Relaxed structures: Hf3TiBi2P2

In Hf3TiBi2P2, one Bi atom in 8 (next to 6 Hf) was replaced by Ge or Sb. All runs used one cell of 32 atoms, in which the atoms and the lattice relaxed.

Hf3TiBi2P2 (P3m1), relaxed in PBEsol:
{"group": "P3m1", "cell": {"a": 3.752, "c": 13.2}, "sites": [["Bi", "1b", "1/3", "2/3", 0.3322], ["Bi", "1c", "2/3", "1/3", 0.8445], ["Hf", "1b", "1/3", "2/3", 0.6898], ["Hf", "1b", "1/3", "2/3", 0.9998], ["Hf", "1c", "2/3", "1/3", 0.4894], ["P", "1a", 0, 0, 0.1011], ["P", "1a", 0, 0, 0.5897], ["Ti", "1c", "2/3", "1/3", 0.188]]}

Hf3TiBi2P2 (P3m1), relaxed in HSE06:
{"group": "P3m1", "cell": {"a": 3.783, "c": 13.204}, "sites": [["Bi", "1a", 0, 0, 0.6684], ["Bi", "1b", "1/3", "2/3", 0.1553], ["Hf", "1a", 0, 0, 0.0003], ["Hf", "1a", 0, 0, 0.3097], ["Hf", "1b", "1/3", "2/3", 0.5113], ["P", "1c", "2/3", "1/3", 0.4104], ["P", "1c", "2/3", "1/3", 0.8985], ["Ti", "1b", "1/3", "2/3", 0.8115]]}

Ge substituting for Bi (next to 6 Hf) in Hf3TiBi2P2 (P3m1), 1 in 8, relaxed in r2SCAN:
{"group": "P3m1", "cell": {"a": 7.565, "c": 13.145}, "sites": [["Bi", "1b", "1/3", "2/3", 0.6672], ["Bi", "3d", 0.0035, 0.5017, 0.1554], ["Bi", "3d", 0.3349, 0.1675, 0.6673], ["Ge", "1a", 0, 0, 0.1556], ["Hf", "1a", 0, 0, 0.5113], ["Hf", "1b", "1/3", "2/3", 0.0007], ["Hf", "1b", "1/3", "2/3", 0.3097], ["Hf", "3d", 0.3169, 0.1585, 0.3016], ["Hf", "3d", 0.3174, 0.1587, 0.0086], ["Hf", "3d", 0.5018, 0.0036, 0.5089], ["P", "1c", "2/3", "1/3", 0.4], ["P", "1c", "2/3", "1/3", 0.9105], ["P", "3d", 0.1662, 0.3324, 0.4093], ["P", "3d", 0.1663, 0.3326, 0.9005], ["Ti", "1a", 0, 0, 0.8116], ["Ti", "3d", 0.5023, 0.0047, 0.8136]]}

Ge substituting for Bi (next to 6 Hf) in Hf3TiBi2P2 (P3m1), 1 in 8, relaxed in PBEsol:
{"group": "P3m1", "cell": {"a": 7.471, "c": 13.128}, "sites": [["Bi", "1b", "1/3", "2/3", 0.6682], ["Bi", "3d", 0.0033, 0.5017, 0.1552], ["Bi", "3d", 0.3348, 0.1674, 0.6681], ["Ge", "1a", 0, 0, 0.1555], ["Hf", "1a", 0, 0, 0.5114], ["Hf", "1b", "1/3", "2/3", 0.31], ["Hf", "1b", "1/3", "2/3", 0.9999], ["Hf", "3d", 0.3176, 0.1588, 0.0076], ["Hf", "3d", 0.3178, 0.1589, 0.3024], ["Hf", "3d", 0.5021, 0.0043, 0.5088], ["P", "1c", "2/3", "1/3", 0.3998], ["P", "1c", "2/3", "1/3", 0.9107], ["P", "3d", 0.1662, 0.3324, 0.4096], ["P", "3d", 0.1664, 0.3328, 0.8992], ["Ti", "1a", 0, 0, 0.8118], ["Ti", "3d", 0.5033, 0.0066, 0.8142]]}

Ge substituting for Bi (next to 6 Hf) in Hf3TiBi2P2 (P3m1), 1 in 8, relaxed in HSE06:
{"group": "P3m1", "cell": {"a": 7.533, "c": 13.139}, "sites": [["Bi", "1b", "1/3", "2/3", 0.6687], ["Bi", "3d", 0.0036, 0.5018, 0.1549], ["Bi", "3d", 0.335, 0.1675, 0.6689], ["Ge", "1a", 0, 0, 0.1552], ["Hf", "1a", 0, 0, 0.5123], ["Hf", "1b", "1/3", "2/3", 0.3094], ["Hf", "1b", "1/3", "2/3", 0.9999], ["Hf", "3d", 0.3181, 0.1591, 0.3016], ["Hf", "3d", 0.3184, 0.1592, 0.0076], ["Hf", "3d", 0.5018, 0.0036, 0.5099], ["P", "1c", "2/3", "1/3", 0.4005], ["P", "1c", "2/3", "1/3", 0.9089], ["P", "3d", 0.1661, 0.3323, 0.4097], ["P", "3d", 0.1663, 0.3325, 0.899], ["Ti", "1a", 0, 0, 0.8116], ["Ti", "3d", 0.5023, 0.0045, 0.8136]]}

Sb substituting for Bi (next to 6 Hf) in Hf3TiBi2P2 (P3m1), 1 in 8, relaxed in r2SCAN:
{"group": "P3m1", "cell": {"a": 7.589, "c": 13.189}, "sites": [["Bi", "1b", "1/3", "2/3", 0.6671], ["Bi", "3d", 0.001, 0.5005, 0.1556], ["Bi", "3d", 0.3339, 0.167, 0.6671], ["Hf", "1a", 0, 0, 0.5108], ["Hf", "1b", "1/3", "2/3", 0.0009], ["Hf", "1b", "1/3", "2/3", 0.3099], ["Hf", "3d", 0.3285, 0.1642, 0.3076], ["Hf", "3d", 0.3285, 0.1643, 0.0031], ["Hf", "3d", 0.5005, 0.001, 0.5099], ["P", "1c", "2/3", "1/3", 0.4072], ["P", "1c", "2/3", "1/3", 0.9031], ["P", "3d", 0.1665, 0.3331, 0.41], ["P", "3d", 0.1666, 0.3332, 0.9], ["Sb", "1a", 0, 0, 0.1557], ["Ti", "1a", 0, 0, 0.8113], ["Ti", "3d", 0.5007, 0.0014, 0.8121]]}

Sb substituting for Bi (next to 6 Hf) in Hf3TiBi2P2 (P3m1), 1 in 8, relaxed in PBEsol:
{"group": "P3m1", "cell": {"a": 7.497, "c": 13.161}, "sites": [["Bi", "1b", "1/3", "2/3", 0.668], ["Bi", "3d", 0.0009, 0.5005, 0.1554], ["Bi", "3d", 0.3339, 0.1669, 0.6679], ["Hf", "1a", 0, 0, 0.5109], ["Hf", "1b", "1/3", "2/3", 0.0002], ["Hf", "1b", "1/3", "2/3", 0.3101], ["Hf", "3d", 0.3281, 0.1641, 0.0025], ["Hf", "3d", 0.3284, 0.1642, 0.3078], ["Hf", "3d", 0.5007, 0.0014, 0.51], ["P", "1c", "2/3", "1/3", 0.407], ["P", "1c", "2/3", "1/3", 0.9027], ["P", "3d", 0.1666, 0.3331, 0.4102], ["P", "3d", 0.1666, 0.3333, 0.8989], ["Sb", "1a", 0, 0, 0.1556], ["Ti", "1a", 0, 0, 0.8118], ["Ti", "3d", 0.5011, 0.0022, 0.8127]]}

Sb substituting for Bi (next to 6 Hf) in Hf3TiBi2P2 (P3m1), 1 in 8, relaxed in HSE06:
{"group": "P3m1", "cell": {"a": 7.558, "c": 13.172}, "sites": [["Bi", "1b", "1/3", "2/3", 0.6685], ["Bi", "3d", 0.0009, 0.5005, 0.1552], ["Bi", "3d", 0.3339, 0.167, 0.6685], ["Hf", "1a", 0, 0, 0.5116], ["Hf", "1b", "1/3", "2/3", 0.0004], ["Hf", "1b", "1/3", "2/3", 0.3096], ["Hf", "3d", 0.3288, 0.1644, 0.0025], ["Hf", "3d", 0.3288, 0.1644, 0.3075], ["Hf", "3d", 0.5005, 0.001, 0.5107], ["P", "1c", "2/3", "1/3", 0.4076], ["P", "1c", "2/3", "1/3", 0.9016], ["P", "3d", 0.1665, 0.3331, 0.4103], ["P", "3d", 0.1666, 0.3332, 0.8986], ["Sb", "1a", 0, 0, 0.1553], ["Ti", "1a", 0, 0, 0.8114], ["Ti", "3d", 0.5007, 0.0014, 0.8122]]}
